Trigonal Cu2Mn3SbO8 from first principles

The starting structure is that of Li2V3SbO8 (R-3m), with V replaced by Mn, and Li replaced by Cu.

VASP relaxed the atoms and the lattice in PBE+U, with PBE PAW potentials (O, Mn_pv, Cu, Sb), a 520 eV cutoff, Gaussian smearing of 0.05 eV, U = 3.9 eV on Mn d and 5×5×5 k-points along the computed cell's own vectors. r2SCAN was run once at that geometry, with no U, from the same starting spins. The spins are collinear and spin–orbit coupling is left out, so no moment has an orbital part. An atom's moment is the part within a sphere round it, so the atoms' moments needn't add up to the cell's. In a test, such moments on V to Ni lay typically 0.2 to 0.4 μB from measured ordered moments. In a test, a search of spin orders like the one below ended with antiparallel spins for three in four known antiferromagnets, and with parallel ones for seven in eight ferromagnets.

Computing times, on virtual CPUs of a shared server
Method | k-points | Work | Runs | Total CPU time
PBE+U (VASP) | 5×5×5 | 1 cell of 14 atoms, relaxed | 6 | 3.9 h
r2SCAN (VASP) | 5×5×5 | 1 cell of 14 atoms, fixed geometry | 1 | 30 min
A total includes any relaxation, mostly from another method's geometry, and further runs for band edges, spin states, other properties or references, whose cells and meshes can differ.

In a metal, r2SCAN tends to overstate moments. The PBE+U formation energy is against the pure elements, each relaxed by the same method but with no U on Mn. It includes the fitted corrections of Wang et al. (2021) that the Materials Project uses: −0.687 eV for each O and −1.668 eV for each Mn. In a test on known compounds, such values lay typically 0.05 eV per atom from measured enthalpies, and over 0.18 in one case of ten. It doesn't show whether the crystal is stable against other compounds.

Net spin moment of the 14-atom cell: PBE+U gives 12.00 μB, r2SCAN gives 12.00 μB
Formation energy: PBE+U gives −1.668 eV/atom
Volume: PBE+U gives 11.88 Å³ per atom

In PBE+U the state given has antiparallel spins that don't cancel, and no gap or one of under 0.1 eV. Its spins started with sizes of 5 μB on Mn and 1 μB on Cu. The crystal was first relaxed from a start with parallel spins, and two other patterns of signs were then tried at that geometry. The first state is the one given. The nearest other had antiparallel spins that cancel, and lay 26 meV per atom of Cu or Mn above it. An order that wasn't tried may lie lower. The relaxation kept the symmetry of the atoms and their starting spins. Any distortions of under 0.02 Å were then averaged out.

The crystal is trigonal (R-3m). Its 14-atom cell in extended XYZ format, in Å:
14
Lattice="3.0582 1.7656 5.1345 -3.0582 1.7656 5.1345 0 -3.5313 5.1345" pbc="T T T"
O 0 0 11.27
O 0 0 4.134
O -1.401 -0.809 8.937
O 1.401 -0.809 8.937
O 0 1.617 8.937
O 0 -1.617 6.466
O -1.401 0.809 6.466
O 1.401 0.809 6.466
Mn 0 1.766 5.134
Mn 1.529 -0.883 5.134
Mn -1.529 -0.883 5.134
Cu 0 0 13.267
Cu 0 0 2.136
Sb 0 0 7.702

Spin moments in μB, in the same order of atoms:
PBE+U: −0.17 −0.17 −0.01 −0.01 −0.01 −0.01 −0.01 −0.01 4.24 4.24 4.24 −0.37 −0.37 0.02
r2SCAN: −0.10 −0.10 0.03 0.03 0.03 0.03 0.03 0.03 4.05 4.05 4.05 −0.32 −0.32 0.03